Relaxed structures: ScNiAlO4

One point defect at a time was put into ScNiAlO4: O vacancy (2-fold site); Sc vacancy; Sc-on-Ni antisite. The perfect cell has 28 atoms. Its lattice was held, and the atoms relaxed.

A neutral Sc vacancy in ScNiAlO4 (Imma), 28-atom cell, spin-polarized, not the ground state, relaxed in PBEsol (doubtful):
{"group": "P2/m", "cell": {"a": 6.01, "b": 5.831, "c": 8.216, "beta": 90.0}, "sites": [["Al", "2m", 0.2662, 0, 0.6226], ["Al", "2n", 0.2459, 0.5, 0.8953], ["Ni", "4o", 0.2549, 0.2483, 0.2475], ["O", "2m", 0.0155, 0, 0.7431], ["O", "2m", 0.4687, 0, 0.2713], ["O", "2n", 0.0154, 0.5, 0.2442], ["O", "2n", 0.4844, 0.5, 0.7536], ["O", "4o", 0.2404, 0.253, 0.0186], ["O", "4o", 0.2499, 0.2531, 0.4914], ["Sc", "1a", 0, 0, 0], ["Sc", "1f", 0, 0.5, 0.5], ["Sc", "1h", 0.5, 0.5, 0.5]]}

A neutral Sc-on-Ni antisite in ScNiAlO4 (Imma), 28-atom cell, spin-polarized, not the ground state, relaxed in r2SCAN:
{"group": "P2/m", "cell": {"a": 5.841, "b": 6.018, "c": 8.263, "beta": 90.0}, "sites": [["Al", "2m", 0.2613, 0, 0.6245], ["Al", "2n", 0.2623, 0.5, 0.8769], ["Ni", "1a", 0, 0, 0], ["Ni", "1f", 0, 0.5, 0.5], ["Ni", "1h", 0.5, 0.5, 0.5], ["O", "2m", 0.0111, 0, 0.7492], ["O", "2m", 0.4863, 0, 0.2499], ["O", "2n", 0.0128, 0.5, 0.7516], ["O", "2n", 0.4884, 0.5, 0.2499], ["O", "4o", 0.2562, 0.244, 0.5048], ["O", "4o", 0.2571, 0.2569, 0.001], ["Sc", "1d", 0.5, 0, 0], ["Sc", "4o", 0.2315, 0.2534, 0.2587]]}

A neutral Sc-on-Ni antisite in ScNiAlO4 (Imma), 28-atom cell, spin-polarized, not the ground state, relaxed in PBEsol:
{"group": "P2/m", "cell": {"a": 5.831, "b": 6.01, "c": 8.216, "beta": 90.0}, "sites": [["Al", "2m", 0.2596, 0, 0.626], ["Al", "2n", 0.2611, 0.5, 0.8781], ["Ni", "1a", 0, 0, 0], ["Ni", "1f", 0, 0.5, 0.5], ["Ni", "1h", 0.5, 0.5, 0.5], ["O", "2m", 0.0076, 0, 0.7494], ["O", "2m", 0.4848, 0, 0.2506], ["O", "2n", 0.0107, 0.5, 0.7521], ["O", "2n", 0.4874, 0.5, 0.2471], ["O", "4o", 0.2535, 0.2474, 0.5077], ["O", "4o", 0.2548, 0.2533, 0.001], ["Sc", "1d", 0.5, 0, 0], ["Sc", "4o", 0.2328, 0.2544, 0.2609]]}
